Relaxed structures: Ga3AlN4

In Ga3AlN4, one N atom in 16 (next to 1 Al and 3 Ga) was replaced by C, O or Si. All runs used one cell of 32 atoms, in which the atoms and the lattice relaxed.

Ga3AlN4 (Pmm2), relaxed in r2SCAN+D3(BJ)-ATM:
{"group": "Pmm2", "cell": {"a": 3.152, "b": 6.304, "c": 4.453}, "sites": [["Al", "1d", 0.5, 0.5, 0.5007], ["Ga", "1c", 0.5, 0, 0.4993], ["Ga", "2g", 0, 0.2528, 0], ["N", "1a", 0, 0, 0.7528], ["N", "1b", 0, 0.5, 0.7365], ["N", "2h", 0.5, 0.2562, 0.2554]]}

C substituting for N (next to 1 Al and 3 Ga) in Ga3AlN4 (Pmm2), 1 in 16, spin-polarized, relaxed in r2SCAN:
32
Lattice="0 6.3623 4.4765 0 -6.3312 4.4325 6.3566 0.0156 4.4545" pbc="T T T"
Ga 1.589 -0.015 2.238
N 0.003 3.188 3.28
N 3.183 0.013 3.357
Ga 3.228 -1.615 4.462
Ga 0.003 1.614 4.468
Ga 3.175 1.614 4.468
Ga 0.02 4.763 4.464
C 1.589 -1.523 5.545
N 1.589 -4.731 5.571
N 4.811 -1.608 5.587
N 4.765 1.646 5.598
N 1.589 1.692 5.595
N 1.589 4.745 5.61
Al 1.589 -3.217 6.674
Al 4.774 -3.155 6.668
Ga 4.761 0.016 6.678
Ga 1.589 0.061 6.683
Al 1.589 3.212 6.711
Al 4.761 3.192 6.69
N 6.344 -3.156 7.72
N 3.175 -3.143 7.713
N 3.191 3.191 7.742
N 3.186 0.042 7.818
N 6.352 0.029 7.812
Ga 6.35 -4.715 8.894
Ga 3.159 -1.568 8.896
Ga 6.307 -1.599 8.917
Ga 3.185 1.632 8.916
N 4.724 -1.592 10.041
N 4.769 1.661 10.053
Ga 4.774 0.031 11.132
N 6.349 0.058 12.272

C substituting for N (next to 1 Al and 3 Ga) in Ga3AlN4 (Pmm2), 1 in 16, spin-polarized, relaxed in PBEsol (doubtful):
32
Lattice="0 6.34 4.4833 0 -6.3334 4.474 6.3343 0.0033 4.4787" pbc="T T T"
Ga 1.584 -0.01 2.241
N 3.177 0.011 3.358
Ga 3.171 -1.604 4.473
Ga 0 1.594 4.489
Ga 3.167 1.594 4.489
Ga 0.008 4.741 4.476
N 1.584 -4.73 5.618
C 1.584 -1.589 5.607
N 4.768 -1.615 5.617
N 1.584 1.646 5.622
N 4.751 1.625 5.622
N 1.584 4.721 5.624
Al 1.584 -3.194 6.738
Al 4.745 -3.164 6.714
Ga 1.584 0.006 6.718
Ga 4.739 0.004 6.708
Al 1.584 3.181 6.729
Al 4.756 3.172 6.718
N 3.175 -3.171 7.792
N 6.323 -3.171 7.765
N 6.325 0.014 7.837
N 3.178 3.166 7.77
N 6.327 3.166 7.796
N 3.176 0.019 7.865
Ga 3.159 -1.592 8.95
Ga 6.333 -4.72 8.958
Ga 6.33 -1.601 8.952
Ga 3.168 1.617 8.962
N 4.733 -1.611 10.096
N 4.75 1.629 10.101
Ga 4.762 0.007 11.186
N 6.326 0.023 12.343

C substituting for N (next to 1 Al and 3 Ga) in Ga3AlN4 (Pmm2), 1 in 16, spin-polarized, relaxed in r2SCAN+D3(BJ)-ATM:
32
Lattice="0 6.3482 4.4676 0 -6.3163 4.4224 6.3437 0.016 4.445" pbc="T T T"
Ga 1.586 -0.014 2.233
N 3.176 0.014 3.35
N 0.003 3.181 3.273
Ga 3.221 -1.611 4.452
Ga 0.003 1.611 4.459
Ga 3.169 1.611 4.459
Ga 0.02 4.752 4.455
C 1.586 -1.518 5.531
N 1.586 -4.718 5.559
N 4.801 -1.603 5.575
N 4.756 1.643 5.586
N 1.586 1.688 5.584
N 1.586 4.735 5.599
Al 1.586 -3.208 6.659
Al 4.764 -3.147 6.653
Ga 4.751 0.016 6.664
Ga 1.586 0.061 6.67
Al 1.586 3.205 6.697
Al 4.752 3.185 6.676
N 3.169 -3.135 7.696
N 6.331 -3.148 7.702
N 3.185 3.184 7.725
N 3.18 0.043 7.801
N 6.339 0.03 7.795
Ga 6.337 -4.703 8.875
Ga 3.152 -1.564 8.877
Ga 6.295 -1.595 8.897
Ga 3.179 1.629 8.898
N 4.714 -1.587 10.02
N 4.76 1.658 10.031
Ga 4.765 0.032 11.109
N 6.336 0.059 12.246

O substituting for N (next to 1 Al and 3 Ga) in Ga3AlN4 (Pmm2), 1 in 16, spin-polarized, relaxed in r2SCAN:
32
Lattice="0 6.3447 4.4827 0 -6.3396 4.4756 6.3422 0.0025 4.4792" pbc="T T T"
Ga 1.586 -0.002 2.233
N 0 -3.171 3.294
N 0.003 3.178 3.292
N 0.004 0.004 3.375
N 3.167 0.004 3.375
Ga 3.23 -1.603 4.438
Ga 3.176 1.607 4.483
Ga 0.009 4.738 4.485
N 1.586 -4.706 5.618
O 1.586 -1.673 5.649
N 4.755 -1.625 5.625
N 1.586 1.636 5.621
N 4.755 1.631 5.624
N 1.586 4.722 5.628
Al 1.586 -3.199 6.74
Al 4.753 -3.175 6.714
Ga 4.754 0.01 6.709
Al 1.586 3.187 6.721
Al 4.761 3.168 6.717
Ga 1.586 0.064 6.758
N 3.168 -3.162 7.768
N 3.171 3.173 7.777
N 3.174 0.001 7.854
Ga 6.284 -1.6 8.918
Ga 6.336 -4.733 8.964
Ga 3.162 -1.601 8.961
Ga 3.177 1.609 8.967
Ga 6.338 1.61 8.963
N 4.758 -1.622 10.105
N 4.758 1.634 10.103
Ga 4.76 0.013 11.188
N 6.339 0.004 12.333

O substituting for N (next to 1 Al and 3 Ga) in Ga3AlN4 (Pmm2), 1 in 16, spin-polarized, relaxed in PBEsol:
32
Lattice="0 6.3433 4.4824 0 -6.3391 4.4764 6.3451 0.0021 4.4794" pbc="T T T"
Ga 1.586 0 2.234
N 0.001 -3.172 3.298
N 0.003 3.177 3.295
N 0.006 0.004 3.375
N 3.167 0.004 3.375
Ga 3.238 -1.603 4.434
Ga 3.175 1.607 4.481
Ga 0.006 4.737 4.485
N 1.586 -4.709 5.617
O 1.586 -1.66 5.646
N 4.757 -1.622 5.626
N 1.586 1.629 5.619
N 4.757 1.627 5.622
N 1.586 4.723 5.626
Al 1.586 -3.198 6.741
Al 4.755 -3.174 6.717
Ga 4.757 0.007 6.712
Al 1.586 3.182 6.722
Al 4.763 3.167 6.72
Ga 1.586 0.069 6.765
N 3.169 -3.162 7.772
N 3.171 3.171 7.78
N 3.176 -0.001 7.853
Ga 6.279 -1.601 8.913
Ga 6.341 -4.734 8.963
Ga 3.166 -1.602 8.961
Ga 3.177 1.607 8.966
Ga 6.343 1.609 8.961
N 4.76 -1.62 10.106
N 4.76 1.629 10.102
Ga 4.76 0.01 11.191
N 6.341 0.001 12.332

O substituting for N (next to 1 Al and 3 Ga) in Ga3AlN4 (Pmm2), 1 in 16, spin-polarized, relaxed in r2SCAN+D3(BJ)-ATM:
32
Lattice="0 6.3311 4.4728 0 -6.3263 4.466 6.3285 0.0024 4.4694" pbc="T T T"
Ga 1.582 -0.002 2.227
N 0 -3.164 3.287
N 0.003 3.171 3.285
N 0.004 0.004 3.368
N 3.16 0.004 3.368
Ga 3.222 -1.599 4.429
Ga 3.169 1.604 4.474
Ga 0.009 4.728 4.475
N 1.582 -4.697 5.606
O 1.582 -1.67 5.636
N 4.745 -1.621 5.613
N 1.582 1.633 5.609
N 4.745 1.628 5.612
N 1.582 4.712 5.615
Al 1.582 -3.193 6.726
Al 4.743 -3.168 6.7
Ga 4.743 0.01 6.694
Ga 1.582 0.063 6.741
Al 1.582 3.18 6.707
Al 4.75 3.161 6.703
N 3.161 -3.156 7.751
N 3.167 0.001 7.836
N 3.164 3.167 7.76
Ga 6.322 -4.723 8.944
Ga 3.155 -1.598 8.941
Ga 6.271 -1.597 8.899
Ga 3.171 1.606 8.947
Ga 6.324 1.606 8.943
N 4.748 -1.619 10.083
N 4.748 1.63 10.081
Ga 4.75 0.012 11.163
N 6.326 0.003 12.306

Si substituting for N (next to 1 Al and 3 Ga) in Ga3AlN4 (Pmm2), 1 in 16, spin-polarized, relaxed in r2SCAN:
32
Lattice="0 6.4365 4.5556 0 -6.398 4.501 6.4385 0.0193 4.5283" pbc="T T T"
Ga 1.61 -0.047 2.278
N 3.259 0.046 3.361
Ga 3.46 -1.64 4.384
Ga 0.05 4.826 4.544
Ga 3.236 1.609 4.571
Si 1.61 -1.52 5.62
N 1.61 -4.817 5.668
N 4.932 -1.621 5.673
N 4.825 1.673 5.69
N 1.61 1.766 5.684
N 1.61 4.805 5.707
Al 4.817 -3.197 6.748
Ga 4.801 0.038 6.764
Al 4.84 3.22 6.775
Al 1.61 3.276 6.817
Al 1.61 -3.462 6.959
Ga 1.61 0.251 6.962
N 6.391 -3.224 7.788
N 3.267 3.193 7.815
N 3.239 -3.202 7.879
N 6.399 0.065 7.889
N 6.419 3.215 7.906
N 3.263 0.088 8.004
Ga 6.198 -1.621 8.913
Ga 3.169 -1.572 9.045
Ga 6.415 -4.731 9.065
Ga 6.422 1.628 9.099
Ga 3.243 1.686 9.092
N 4.726 -1.602 10.201
N 4.833 1.692 10.218
Ga 4.857 0.057 11.292
N 6.395 0.107 12.533

Si substituting for N (next to 1 Al and 3 Ga) in Ga3AlN4 (Pmm2), 1 in 16, spin-polarized, relaxed in PBEsol:
32
Lattice="0 6.4352 4.557 0 -6.3976 4.5037 6.4391 0.0188 4.5303" pbc="T T T"
Ga 1.61 -0.049 2.279
N 3.258 0.047 3.36
Ga 3.458 -1.638 4.381
Ga 0.05 4.825 4.544
Ga 3.236 1.605 4.575
Si 1.61 -1.531 5.629
N 1.61 -4.821 5.669
N 4.93 -1.617 5.674
N 4.826 1.67 5.691
N 1.61 1.761 5.684
N 1.61 4.805 5.706
Al 4.814 -3.196 6.75
Ga 4.798 0.037 6.766
Al 4.845 3.221 6.777
Al 1.61 3.276 6.822
Al 1.61 -3.463 6.967
Ga 1.61 0.25 6.967
N 6.391 -3.225 7.792
N 3.267 3.191 7.819
N 3.242 -3.202 7.89
N 6.4 0.066 7.89
N 6.416 3.214 7.917
N 3.264 0.088 8.007
Ga 6.2 -1.619 8.912
Ga 3.169 -1.572 9.047
Ga 6.416 -4.73 9.07
Ga 6.423 1.624 9.105
Ga 3.243 1.687 9.097
N 4.729 -1.598 10.204
N 4.833 1.689 10.221
Ga 4.86 0.056 11.296
N 6.395 0.106 12.537

Si substituting for N (next to 1 Al and 3 Ga) in Ga3AlN4 (Pmm2), 1 in 16, spin-polarized, relaxed in r2SCAN+D3(BJ)-ATM:
32
Lattice="0 6.422 4.5456 0 -6.383 4.4903 6.4243 0.0195 4.5179" pbc="T T T"
Ga 1.606 -0.048 2.273
N 3.251 0.046 3.353
Ga 3.452 -1.636 4.374
Ga 0.05 4.815 4.533
Ga 3.229 1.605 4.561
Si 1.606 -1.517 5.607
N 1.606 -4.806 5.655
N 4.921 -1.617 5.66
N 4.815 1.669 5.677
N 1.606 1.762 5.67
N 1.606 4.794 5.694
Al 4.806 -3.189 6.732
Ga 4.79 0.037 6.748
Al 4.83 3.213 6.76
Al 1.606 3.269 6.803
Al 1.606 -3.454 6.943
Ga 1.606 0.251 6.947
N 6.377 -3.216 7.77
N 3.259 3.186 7.797
N 3.232 -3.194 7.861
N 6.385 0.066 7.871
N 6.405 3.209 7.888
N 3.256 0.088 7.986
Ga 6.184 -1.616 8.892
Ga 6.401 -4.719 9.044
Ga 3.162 -1.568 9.023
Ga 6.408 1.624 9.079
Ga 3.236 1.683 9.072
N 4.715 -1.597 10.178
N 4.822 1.689 10.195
Ga 4.847 0.057 11.266
N 6.38 0.108 12.504
